Relaxed structures: Y3Sc2

The outermost plane of Sc on both faces of a (001) film of Y3Sc2 was replaced by La, Er or Hf. The film has 10 atoms in its cell. They relaxed, at the in-plane lattice that an earlier step gave it.

A (001) film of Y3Sc2, about 8 Å thick ({11-21} on the underlying hexagonal axes), relaxed in PBEsol (our DFT code):
10
Lattice="5.9941 0 0 -2.997 5.6644 0 0 0 20.4601" pbc="T T F"
Sc 4.244 3.055 6.764
Y 1.765 5.381 7.383
Y 1.16 2.121 8.034
Y -0.984 4.706 9.172
Sc 4.035 1.714 9.843
Sc 1.959 4.283 10.617
Y 0.984 1.291 11.288
Y -1.16 3.876 12.426
Y 4.229 0.616 13.077
Sc 1.75 2.942 13.696

A (001) film of Y3Sc2, about 8 Å thick ({11-21} on the underlying hexagonal axes), relaxed in r2SCAN (VASP):
10
Lattice="5.9941 0 0 -2.997 5.6644 0 0 0 20.4601" pbc="T T F"
Sc -1.616 3.248 6.589
Y 1.68 5.412 7.289
Y 1.272 2.084 7.904
Y -1.028 4.66 9.194
Sc 4.071 1.696 9.829
Sc 1.923 4.301 10.631
Y 1.028 1.337 11.266
Y -1.272 3.913 12.556
Y 4.314 0.585 13.171
Sc 1.616 2.749 13.871

A (001) film of Y3Sc2, about 8 Å thick ({11-21} on the underlying hexagonal axes), with La for the outermost Sc, relaxed in PBEsol (our DFT code):
10
Lattice="5.9941 0 0 -2.997 5.6644 0 0 0 19.9326" pbc="T T F"
La -1.658 3.306 6.133
Y 1.734 5.451 7.148
Y 1.235 2.095 7.718
Y -0.985 4.672 8.935
Sc 4.027 1.699 9.604
Sc 1.967 4.298 10.329
Y 0.985 1.325 10.997
Y -1.235 3.902 12.215
Y 4.26 0.546 12.784
La 1.658 2.691 13.8

A (001) film of Y3Sc2, about 8 Å thick ({11-21} on the underlying hexagonal axes), with La for the outermost Sc, relaxed in r2SCAN (VASP):
10
Lattice="5.9941 0 0 -2.997 5.6644 0 0 0 19.9326" pbc="T T F"
La -1.554 3.487 5.894
Y 1.699 5.512 7.069
Y 1.321 2.125 7.617
Y -1.058 4.651 8.9
Sc 4.08 1.687 9.603
Sc 1.914 4.31 10.33
Y 1.058 1.346 11.032
Y -1.321 3.872 12.315
Y 4.295 0.485 12.864
La 1.554 2.51 14.039
